Relaxed structures: BaF2

Films of BaF2 with (110) faces were cut to different thicknesses. Each has the bulk's composition, and bare surfaces. The in-plane lattice was held at the bulk's, and all atoms relaxed.

The (110) surface of BaF2 (Fm-3m), 4.3 Å film, relaxed in HSE06 (our DFT code):
6
Lattice="6.2074 0 0 0 4.3893 0 0 0 15.1701" pbc="T T F"
F 1.664 0 6.527
F 4.544 0 6.527
Ba 3.104 2.195 6.746
Ba 0 0 8.424
F 1.44 2.195 8.643
F 4.768 2.195 8.643

The (110) surface of BaF2 (Fm-3m), 4.3 Å film, relaxed in PBEsol (our DFT code):
6
Lattice="6.1374 0 0 0 4.3398 0 0 0 15.1701" pbc="T T F"
F 1.639 0 6.534
F 4.499 0 6.534
Ba 3.069 2.17 6.751
Ba 0 0 8.419
F 1.43 2.17 8.636
F 4.707 2.17 8.636

The (110) surface of BaF2 (Fm-3m), 4.3 Å film, relaxed in r2SCAN (our DFT code):
6
Lattice="6.1948 0 0 0 4.3804 0 0 0 15.1701" pbc="T T F"
F 1.654 0 6.527
F 4.54 0 6.527
Ba 3.097 2.19 6.731
Ba 0 0 8.439
F 1.443 2.19 8.643
F 4.752 2.19 8.643

The (110) surface of BaF2 (Fm-3m), 4.3 Å film, relaxed in r2SCAN+rVV10 (our DFT code):
6
Lattice="6.1626 0 0 0 4.3576 0 0 0 15.1701" pbc="T T F"
F 1.638 0 6.525
F 4.525 0 6.525
Ba 3.081 2.179 6.724
Ba 0 0 8.446
F 1.443 2.179 8.645
F 4.719 2.179 8.645

The (110) surface of BaF2 (Fm-3m), 4.3 Å film, relaxed in PBEsol+D3 (SIESTA):
6
Lattice="6.1331 0 0 0 4.3368 0 0 0 15.1701" pbc="T T F"
F 1.627 0 6.517
F 4.507 0 6.517
Ba 3.067 2.168 6.747
Ba 0 0 8.423
F 1.44 2.168 8.653
F 4.693 2.168 8.653

The (110) surface of BaF2 (Fm-3m), 6.5 Å film, relaxed in HSE06 (our DFT code):
9
Lattice="6.2074 0 0 0 4.3893 0 0 0 17.3401" pbc="T T F"
F 1.667 0 6.562
F 4.541 0 6.562
Ba 3.104 2.195 6.595
Ba 0 0 8.67
F 1.575 2.195 8.67
F 4.632 2.195 8.67
Ba 3.104 2.195 10.745
F 1.667 0 10.778
F 4.541 0 10.778

The (110) surface of BaF2 (Fm-3m), 6.5 Å film, relaxed in PBEsol (our DFT code):
9
Lattice="6.1374 0 0 0 4.3398 0 0 0 17.3401" pbc="T T F"
F 1.643 0 6.586
F 4.495 0 6.586
Ba 3.069 2.17 6.614
Ba 0 0 8.67
F 1.558 2.17 8.67
F 4.579 2.17 8.67
Ba 3.069 2.17 10.726
F 1.643 0 10.754
F 4.495 0 10.754

The (110) surface of BaF2 (Fm-3m), 6.5 Å film, relaxed in r2SCAN (our DFT code):
9
Lattice="6.1948 0 0 0 4.3804 0 0 0 17.3401" pbc="T T F"
F 1.659 0 6.567
F 4.536 0 6.567
Ba 3.097 2.19 6.591
Ba 0 0 8.67
F 1.573 2.19 8.67
F 4.622 2.19 8.67
Ba 3.097 2.19 10.749
F 1.659 0 10.774
F 4.536 0 10.774

The (110) surface of BaF2 (Fm-3m), 6.5 Å film, relaxed in r2SCAN+rVV10 (our DFT code):
9
Lattice="6.1626 0 0 0 4.3576 0 0 0 17.3401" pbc="T T F"
F 1.644 0 6.569
F 4.519 0 6.569
Ba 3.081 2.179 6.592
Ba 0 0 8.67
F 1.567 2.179 8.67
F 4.595 2.179 8.67
Ba 3.081 2.179 10.748
F 1.644 0 10.771
F 4.519 0 10.771

The (110) surface of BaF2 (Fm-3m), 6.5 Å film, relaxed in PBEsol+D3 (SIESTA):
9
Lattice="6.1331 0 0 0 4.3368 0 0 0 17.3401" pbc="T T F"
F 1.629 0 6.568
F 4.504 0 6.568
Ba 3.067 2.168 6.606
Ba 0 0 8.67
F 1.559 2.168 8.67
F 4.574 2.168 8.67
Ba 3.067 2.168 10.734
F 1.629 0 10.772
F 4.504 0 10.772

The (110) surface of BaF2 (Fm-3m), 8.7 Å film, relaxed in HSE06 (our DFT code):
12
Lattice="6.2074 0 0 0 4.3893 0 0 0 19.5102" pbc="T T F"
F 1.667 0 6.531
F 4.541 0 6.531
Ba 3.104 2.195 6.637
Ba 0 0 8.555
F 1.56 2.195 8.681
F 4.648 2.195 8.681
F 1.544 0 10.829
F 4.663 0 10.829
Ba 3.104 2.195 10.955
Ba 0 0 12.874
F 1.437 2.195 12.98
F 4.77 2.195 12.98

The (110) surface of BaF2 (Fm-3m), 8.7 Å film, relaxed in PBEsol (our DFT code):
12
Lattice="6.1374 0 0 0 4.3398 0 0 0 19.5102" pbc="T T F"
F 1.643 0 6.564
F 4.494 0 6.564
Ba 3.069 2.17 6.668
Ba 0 0 8.571
F 1.543 2.17 8.695
F 4.594 2.17 8.695
F 1.526 0 10.815
F 4.612 0 10.815
Ba 3.069 2.17 10.94
Ba 0 0 12.842
F 1.426 2.17 12.946
F 4.712 2.17 12.946

The (110) surface of BaF2 (Fm-3m), 8.7 Å film, relaxed in r2SCAN (our DFT code):
12
Lattice="6.1948 0 0 0 4.3804 0 0 0 19.5102" pbc="T T F"
F 1.659 0 6.536
F 4.535 0 6.536
Ba 3.097 2.19 6.632
Ba 0 0 8.567
F 1.558 2.19 8.686
F 4.637 2.19 8.686
F 1.539 0 10.824
F 4.655 0 10.824
Ba 3.097 2.19 10.943
Ba 0 0 12.878
F 1.438 2.19 12.974
F 4.757 2.19 12.974

The (110) surface of BaF2 (Fm-3m), 8.7 Å film, relaxed in r2SCAN+rVV10 (our DFT code):
12
Lattice="6.1626 0 0 0 4.3576 0 0 0 19.5102" pbc="T T F"
F 1.645 0 6.542
F 4.518 0 6.542
Ba 3.081 2.179 6.637
Ba 0 0 8.575
F 1.552 2.179 8.691
F 4.61 2.179 8.691
F 1.529 0 10.819
F 4.634 0 10.819
Ba 3.081 2.179 10.935
Ba 0 0 12.874
F 1.437 2.179 12.968
F 4.726 2.179 12.968

The (110) surface of BaF2 (Fm-3m), 8.7 Å film, relaxed in PBEsol+D3 (SIESTA):
12
Lattice="6.1331 0 0 0 4.3368 0 0 0 19.5102" pbc="T T F"
F 1.631 0 6.546
F 4.502 0 6.546
Ba 3.067 2.168 6.662
Ba 0 0 8.568
F 1.544 2.168 8.697
F 4.589 2.168 8.697
F 1.522 0 10.813
F 4.611 0 10.813
Ba 3.067 2.168 10.942
Ba 0 0 12.848
F 1.435 2.168 12.964
F 4.698 2.168 12.964

The (110) surface of BaF2 (Fm-3m), 10.9 Å film, relaxed in HSE06 (our DFT code):
15
Lattice="6.2074 0 0 0 4.3893 0 0 0 21.6803" pbc="T T F"
F 1.666 0 6.527
F 4.541 0 6.527
Ba 3.104 2.195 6.597
Ba 0 0 8.585
F 1.561 2.195 8.649
F 4.646 2.195 8.649
F 1.551 0 10.84
F 4.657 0 10.84
Ba 3.104 2.195 10.84
F 1.561 2.195 13.031
F 4.646 2.195 13.031
Ba 0 0 13.095
Ba 3.104 2.195 15.083
F 1.666 0 15.153
F 4.541 0 15.153

The (110) surface of BaF2 (Fm-3m), 10.9 Å film, relaxed in PBEsol (our DFT code):
15
Lattice="6.1374 0 0 0 4.3398 0 0 0 21.6803" pbc="T T F"
F 1.643 0 6.574
F 4.495 0 6.574
Ba 3.069 2.17 6.641
Ba 0 0 8.612
F 1.544 2.17 8.674
F 4.594 2.17 8.674
F 1.532 0 10.84
F 4.606 0 10.84
Ba 3.069 2.17 10.84
F 1.544 2.17 13.006
F 4.594 2.17 13.006
Ba 0 0 13.069
Ba 3.069 2.17 15.04
F 1.643 0 15.106
F 4.495 0 15.106

The (110) surface of BaF2 (Fm-3m), 10.9 Å film, relaxed in r2SCAN (our DFT code):
15
Lattice="6.1948 0 0 0 4.3804 0 0 0 21.6803" pbc="T T F"
F 1.659 0 6.536
F 4.536 0 6.536
Ba 3.097 2.19 6.596
Ba 0 0 8.595
F 1.558 2.19 8.654
F 4.637 2.19 8.654
F 1.546 0 10.84
F 4.649 0 10.84
Ba 3.097 2.19 10.84
F 1.558 2.19 13.026
F 4.637 2.19 13.026
Ba 0 0 13.085
F 1.659 0 15.145
F 4.536 0 15.145
Ba 3.097 2.19 15.084

The (110) surface of BaF2 (Fm-3m), 10.9 Å film, relaxed in r2SCAN+rVV10 (our DFT code):
15
Lattice="6.1626 0 0 0 4.3576 0 0 0 21.6803" pbc="T T F"
F 1.644 0 6.548
F 4.519 0 6.548
Ba 3.081 2.179 6.606
Ba 0 0 8.607
F 1.551 2.179 8.664
F 4.611 2.179 8.664
F 1.536 0 10.84
F 4.627 0 10.84
Ba 3.081 2.179 10.84
F 1.551 2.179 13.016
F 4.611 2.179 13.016
Ba 0 0 13.073
F 1.644 0 15.132
F 4.519 0 15.132
Ba 3.081 2.179 15.074

The (110) surface of BaF2 (Fm-3m), 10.9 Å film, relaxed in PBEsol+D3 (SIESTA):
15
Lattice="6.1331 0 0 0 4.3368 0 0 0 21.6803" pbc="T T F"
F 1.63 0 6.555
F 4.503 0 6.555
Ba 3.067 2.168 6.633
Ba 0 0 8.61
F 1.544 2.168 8.674
F 4.589 2.168 8.674
F 1.528 0 10.84
F 4.605 0 10.84
Ba 3.067 2.168 10.84
F 1.544 2.168 13.007
F 4.589 2.168 13.007
Ba 0 0 13.07
Ba 3.067 2.168 15.048
F 1.63 0 15.125
F 4.503 0 15.125
